Computed properties of Mn3Fe2Ni5 (P4/mmm)

The starting structure is that of NiMn (P4/mmm), with 2/5 of the Mn replaced by Fe in one ordered arrangement.

The geometry is from PBE (Quantum ESPRESSO, 45 Ry cutoff) under symmetry constraints. Single-point runs followed with LDA (VASP). Values from the machine-learned potential PET-OMat-S follow a separate relaxation.

Computing times, on virtual CPUs of a shared server
Method | k-points | One run
PBE (Quantum ESPRESSO) | 10×10×2 | 4.4 min on 16 CPUs
LDA (VASP) | 10×10×2 | not given
PET-OMat-S | n/a | under 1 s on 1 CPU
One run is the wall time to compute the 10-atom cell from scratch, at fixed geometry with those k-points, plus any analysis of its bands, orbitals and charges, which differs between methods.

A machine-learned potential finds that this structure, once disturbed, distorts and gains at least 13 meV per atom. The density of states is a broadened average over interpolated bands, and can be 20% or more from the value at the Fermi level itself. The formation energy's elemental references include antiferromagnetic fcc Mn. The spins were started parallel, and another order may lie lower.

data_Mn3Fe2Ni5
_symmetry_space_group_name_H-M 'P4/mmm'
_symmetry_Int_Tables_number 123
_cell_length_a 2.976
_cell_length_b 2.976
_cell_length_c 13.625
_cell_angle_alpha 90
_cell_angle_beta 90
_cell_angle_gamma 90
loop_
_atom_site_label
_atom_site_fract_x
_atom_site_fract_y
_atom_site_fract_z
Mn1 0 0 0.2924
Mn2 0 0 0.5
Fe1 0 0 0.0925
Ni1 0.5 0.5 0.19
Ni2 0.5 0.5 0
Ni3 0.5 0.5 0.3963

Method | Formation energy (eV/atom) | Spin moment per atom (μB) | Volume per atom (Å³) | Density of states at E_F (states/eV per atom)
PBE | −0.008 | 2.00 | 12.07 | 0.93
PET-OMat-S | −0.017 | n/a | 11.98 | n/a
LDA | n/a | 1.95 | n/a | 1.04

It has no band gap in PBE, and the states at the Fermi level are mainly Ni d and Fe d. Local-orbital PBE in the program CP2K has no result, as it didn't converge within the allowed steps.

At 0 K, PET-OMat-S finds it unstable against strain.